Trigonal Li2GeMoS6 from first principles

The starting structure is that of LiAsO3 (R-3), with As replaced by equal parts of Ge and Mo and O replaced by S in one ordered arrangement.

The geometry is from PBEsol (VASP, 520 eV cutoff) under symmetry constraints.

Computing times, on virtual CPUs of a shared server
Method | k-points | One run
PBEsol (VASP) | 6×6×6 | not given
MS2 (GPAW) | 6×6×6 | 3.6 min on 6 CPUs
One run is the wall time to compute the 10-atom cell from scratch, at fixed geometry with those k-points, plus any analysis of its bands, orbitals and charges, which differs between methods.

A machine-learned potential finds that this structure, once disturbed, distorts and gains at least 46 meV per atom. The formation energy's elemental references include the S8 molecule.

Property | PBEsol
Formation energy (eV/atom) | −0.601
Volume per atom (Å³) | 18.70

It has no band gap in PBEsol. The machine-learned potential PET-OMat-S has no result, as it relaxes the crystal to another structure.

The crystal is trigonal (R3). Its primitive cell in POSCAR format:
Li2GeMoS6
1.0
3.0722 1.7738 5.7199
-3.0722 1.7738 5.7199
0 -3.5475 5.7199
Li S Ge Mo
2 6 1 1
Direct
0.134 0.134 0.134
0.8553 0.8553 0.8553
0.5433 0.2841 0.9397
0.2841 0.9397 0.5433
0.0506 0.4694 0.7206
0.4694 0.7206 0.0506
0.7206 0.0506 0.4694
0.9397 0.5433 0.2841
0.3583 0.3583 0.3583
0.6447 0.6447 0.6447

Li has 6 S at 2.48 to 2.80 Å; Ge has 6 S at 2.29 to 2.56 Å; Mo has 6 S at 2.24 to 2.51 Å.